Relaxed structures: Ba3ZrTi2O9

In Ba3ZrTi2O9, every O atom was replaced by S or Se. Each began in the structure of Ba3ZrTi2O9, and the atoms and the lattice relaxed within its symmetry.

Ba3ZrTi2S9 (P4mm), unstable to distortion according to a learned potential, relaxed in PBEsol (VASP):
{"group": "P4mm", "cell": {"a": 4.838, "c": 14.52}, "sites": [["Ba", "1b", 0.5, 0.5, 0.1829], ["Ba", "1b", 0.5, 0.5, 0.5351], ["Ba", "1b", 0.5, 0.5, 0.8579], ["S", "1a", 0, 0, 0.1839], ["S", "1a", 0, 0, 0.5317], ["S", "1a", 0, 0, 0.8583], ["S", "2c", 0, 0.5, 0.0172], ["S", "2c", 0, 0.5, 0.3483], ["S", "2c", 0, 0.5, 0.6916], ["Ti", "1a", 0, 0, 0.0281], ["Ti", "1a", 0, 0, 0.7026], ["Zr", "1a", 0, 0, 0.3654]]}
